Relaxed structures: LiAlGe

In LiAlGe, one Ge atom in 16 was replaced by P, As or Sb. All runs used one cell of 48 atoms, in which the atoms and the lattice relaxed.

LiAlGe (F-43m), relaxed in r2SCAN+rVV10 (VASP):
{"group": "F-43m", "cell": {"a": 5.966}, "sites": [["Al", "4a", 0, 0, 0], ["Ge", "4d", 0.25, 0.25, 0.75], ["Li", "4b", 0, 0, 0.5]]}

P substituting for Ge in LiAlGe (F-43m), 1 in 16, relaxed in r2SCAN (VASP):
{"group": "I-43m", "cell": {"a": 11.89}, "sites": [["Al", "8c", 0.1257, 0.1257, 0.1257], ["Al", "24g", 0.1252, 0.1252, 0.6254], ["Ge", "6b", 0, 0, 0.5], ["Ge", "24g", 0.0003, 0.2491, 0.7509], ["Li", "8c", 0.1246, 0.1246, 0.8754], ["Li", "24g", 0.1251, 0.3749, 0.6251], ["P", "2a", 0, 0, 0]]}

P substituting for Ge in LiAlGe (F-43m), 1 in 16, relaxed in PBEsol (VASP):
{"group": "I-43m", "cell": {"a": 11.879}, "sites": [["Al", "8c", 0.1254, 0.1254, 0.1254], ["Al", "24g", 0.1252, 0.1252, 0.6255], ["Ge", "6b", 0, 0, 0.5], ["Ge", "24g", 0.0002, 0.2491, 0.7509], ["Li", "8c", 0.1245, 0.1245, 0.8755], ["Li", "24g", 0.1247, 0.3748, 0.6252], ["P", "2a", 0, 0, 0]]}

As substituting for Ge in LiAlGe (F-43m), 1 in 16, relaxed in r2SCAN (VASP):
{"group": "I-43m", "cell": {"a": 11.914}, "sites": [["Al", "8c", 0.1285, 0.1285, 0.1285], ["Al", "24g", 0.125, 0.125, 0.6252], ["As", "2a", 0, 0, 0], ["Ge", "6b", 0, 0, 0.5], ["Ge", "24g", 0.0003, 0.2498, 0.7502], ["Li", "8c", 0.1258, 0.1258, 0.8742], ["Li", "24g", 0.1248, 0.375, 0.625]]}

As substituting for Ge in LiAlGe (F-43m), 1 in 16, relaxed in PBEsol (VASP):
{"group": "I-43m", "cell": {"a": 11.904}, "sites": [["Al", "8c", 0.1283, 0.1283, 0.1283], ["Al", "24g", 0.125, 0.125, 0.6252], ["As", "2a", 0, 0, 0], ["Ge", "6b", 0, 0, 0.5], ["Ge", "24g", 0.0002, 0.2498, 0.7502], ["Li", "8c", 0.1264, 0.1264, 0.8736], ["Li", "24g", 0.1243, 0.375, 0.625]]}

Sb substituting for Ge in LiAlGe (F-43m), 1 in 16, relaxed in r2SCAN (VASP):
{"group": "I-43m", "cell": {"a": 11.974}, "sites": [["Al", "8c", 0.1335, 0.1335, 0.1335], ["Al", "24g", 0.1244, 0.1244, 0.6246], ["Ge", "6b", 0, 0, 0.5], ["Ge", "24g", 0.0003, 0.2512, 0.2512], ["Li", "8c", 0.1316, 0.1316, 0.8684], ["Li", "24g", 0.123, 0.3755, 0.6245], ["Sb", "2a", 0, 0, 0]]}

Sb substituting for Ge in LiAlGe (F-43m), 1 in 16, relaxed in PBEsol (VASP):
{"group": "I-43m", "cell": {"a": 11.96}, "sites": [["Al", "8c", 0.1335, 0.1335, 0.1335], ["Al", "24g", 0.1244, 0.1244, 0.6245], ["Ge", "6b", 0, 0, 0.5], ["Ge", "24g", 0.0001, 0.2513, 0.2513], ["Li", "8c", 0.1318, 0.1318, 0.8682], ["Li", "24g", 0.1236, 0.3755, 0.6245], ["Sb", "2a", 0, 0, 0]]}

Sb substituting for Ge in LiAlGe (F-43m), 1 in 16, relaxed in r2SCAN+rVV10 (VASP):
{"group": "I-43m", "cell": {"a": 11.981}, "sites": [["Al", "8c", 0.1333, 0.1333, 0.1333], ["Al", "24g", 0.1244, 0.1244, 0.6246], ["Ge", "6b", 0, 0, 0.5], ["Ge", "24g", 0.0002, 0.2512, 0.2512], ["Li", "8c", 0.1318, 0.1318, 0.8682], ["Li", "24g", 0.1234, 0.3755, 0.6245], ["Sb", "2a", 0, 0, 0]]}
